Relaxed structures: Ca3Pb

Biaxial strain was applied to Ca3Pb in the (110) plane. Positive strain is tensile. The atoms and the rest of the lattice relaxed, so that the only stress is the imposed one.

Ca3Pb (Pm-3m), unstable to distortion according to a learned potential, relaxed in r2SCAN (VASP):
{"group": "Pm-3m", "cell": {"a": 5.047}, "sites": [["Ca", "3c", 0, 0.5, 0.5], ["Pb", "1a", 0, 0, 0]]}

Ca3Pb (Pm-3m), unstable to distortion according to a learned potential, relaxed in LDA (Quantum ESPRESSO):
{"group": "Pm-3m", "cell": {"a": 4.897}, "sites": [["Ca", "3c", 0, 0.5, 0.5], ["Pb", "1a", 0, 0, 0]]}

Ca3Pb (Pm-3m), -2% biaxial strain in the (110) plane, relaxed in r2SCAN (VASP):
{"group": "Cmmm", "cell": {"a": 6.994, "b": 7.181, "c": 4.946}, "sites": [["Ca", "2b", 0, 0.5, 0], ["Ca", "4f", 0.25, 0.25, 0.5], ["Pb", "2a", 0, 0, 0]]}

Ca3Pb (Pm-3m), -2% biaxial strain in the (110) plane, relaxed in PBEsol (GPAW):
{"group": "Cmmm", "cell": {"a": 6.922, "b": 7.117, "c": 4.894}, "sites": [["Ca", "2b", 0, 0.5, 0], ["Ca", "4f", 0.25, 0.25, 0.5], ["Pb", "2a", 0, 0, 0]]}

Ca3Pb (Pm-3m), -1% biaxial strain in the (110) plane, relaxed in r2SCAN (VASP):
{"group": "Cmmm", "cell": {"a": 7.066, "b": 7.158, "c": 4.996}, "sites": [["Ca", "2b", 0, 0.5, 0], ["Ca", "4f", 0.25, 0.25, 0.5], ["Pb", "2a", 0, 0, 0]]}

Ca3Pb (Pm-3m), -1% biaxial strain in the (110) plane, relaxed in PBEsol (GPAW):
{"group": "Cmmm", "cell": {"a": 6.992, "b": 7.089, "c": 4.944}, "sites": [["Ca", "2b", 0, 0.5, 0], ["Ca", "4f", 0.25, 0.25, 0.5], ["Pb", "2a", 0, 0, 0]]}

Ca3Pb (Pm-3m), +1% biaxial strain in the (110) plane, relaxed in r2SCAN (VASP):
{"group": "Cmmm", "cell": {"a": 7.119, "b": 7.209, "c": 5.097}, "sites": [["Ca", "2b", 0, 0.5, 0], ["Ca", "4f", 0.25, 0.25, 0.5], ["Pb", "2a", 0, 0, 0]]}

Ca3Pb (Pm-3m), +1% biaxial strain in the (110) plane, relaxed in PBEsol (GPAW):
{"group": "Cmmm", "cell": {"a": 7.04, "b": 7.134, "c": 5.044}, "sites": [["Ca", "2b", 0, 0.5, 0], ["Ca", "4f", 0.25, 0.25, 0.5], ["Pb", "2a", 0, 0, 0]]}

Ca3Pb (Pm-3m), +2% biaxial strain in the (110) plane, relaxed in r2SCAN (VASP):
{"group": "Cmmm", "cell": {"a": 7.102, "b": 7.28, "c": 5.148}, "sites": [["Ca", "2b", 0, 0.5, 0], ["Ca", "4f", 0.25, 0.25, 0.5], ["Pb", "2a", 0, 0, 0]]}

Ca3Pb (Pm-3m), +2% biaxial strain in the (110) plane, relaxed in PBEsol (GPAW):
{"group": "Cmmm", "cell": {"a": 7.02, "b": 7.204, "c": 5.094}, "sites": [["Ca", "2b", 0, 0.5, 0], ["Ca", "4f", 0.25, 0.25, 0.5], ["Pb", "2a", 0, 0, 0]]}

Ca3Pb (Pm-3m), +2% biaxial strain in the (110) plane, relaxed in LDA (Quantum ESPRESSO):
{"group": "Cmmm", "cell": {"a": 6.88, "b": 7.063, "c": 4.995}, "sites": [["Ca", "2b", 0, 0.5, 0], ["Ca", "4f", 0.25, 0.25, 0.5], ["Pb", "2a", 0, 0, 0]]}

Ca3Pb (Pm-3m), +2% biaxial strain in the (110) plane, other dimensions held, relaxed in r2SCAN (VASP):
{"group": "Cmmm", "cell": {"a": 7.137, "b": 7.28, "c": 5.148}, "sites": [["Ca", "2b", 0, 0.5, 0], ["Ca", "4f", 0.25, 0.25, 0.5], ["Pb", "2a", 0, 0, 0]]}

Ca3Pb (Pm-3m), +2% biaxial strain in the (110) plane, other dimensions held, relaxed in PBEsol (GPAW):
{"group": "Cmmm", "cell": {"a": 7.063, "b": 7.204, "c": 5.094}, "sites": [["Ca", "2b", 0, 0.5, 0], ["Ca", "4f", 0.25, 0.25, 0.5], ["Pb", "2a", 0, 0, 0]]}
